Crystal record: Ir4Cu3Al (I4/mmm)

This crystal was modelled from Pt4Cu3Al (I4/mmm) by replacing Pt by Ir.

We optimised the atoms and lattice with plane-wave r2SCAN in VASP, keeping the symmetry. We then ran the hybrid HSE06 (VASP) on the result. For comparison we relaxed it with PBEsol (VASP).

Computing times, on virtual CPUs of a shared Intel Xeon server
Method | k-points | One run
r2SCAN (VASP) | 9×9×9 | not given
r2SCAN (GPAW) | 9×9×9 | 4.9 min on 8 CPUs
PBEsol (VASP) | 9×9×9 | not given
LAK (VASP) | 9×9×9 | not given
OFR2 (VASP) | 9×9×9 | not given
HSE06 (VASP) | 8×8×8 | not given
HSE12s (VASP) | 8×8×8 | not given
One run is the wall time to compute the 8-atom cell from scratch, at fixed geometry with those k-points, plus any analysis of its bands, orbitals and charges, which differs between methods. HSE06 (VASP) takes its exact exchange from every second k-point along each axis.

The cell's proportions changed by 23% as it relaxed. HSE06 tends to make a metal's bands too wide and its moments too large, so a GGA is often nearer to measurement. The density of states is a broadened average over interpolated bands, and can be 20% or more from the value at the Fermi level itself.

The crystal is tetragonal (I4/mmm). Its primitive cell in JSON:
{"lattice_angstrom": [[0.0, -4.1841, 0.0], [-4.1841, 0.0, 0.0], [2.0921, 2.0921, -5.959]], "species": ["Al", "Cu", "Cu", "Cu", "Ir", "Ir", "Ir", "Ir"], "fractional": [[0.5, 0.5, 0.0], [0.0, 0.0, 0.0], [0.7536, 0.7536, 0.5072], [0.2464, 0.2464, 0.4928], [0.8758, 0.3758, 0.7516], [0.1242, 0.6242, 0.2484], [0.3758, 0.8758, 0.7516], [0.6242, 0.1242, 0.2484]]}

At 0 K, PBEsol finds no imaginary vibration at the zone centre.

Property | r2SCAN | HSE06 | PBEsol
Formation energy (eV/atom) | −0.070 | n/a | −0.018
Volume per atom (Å³) | 13.04 | n/a | 12.89
Bulk modulus (GPa) | 257 | n/a | 262
Density of states at E_F (states/eV per atom) | 1.28 | 0.70 | 1.34

It has no band gap in r2SCAN, and the states at the Fermi level are mainly Ir d and Cu d. It has none in HSE06 or HSE12s either. Local-orbital vdW-DF2 in the program SIESTA disagrees on the volume per atom, giving 14.52 Å³.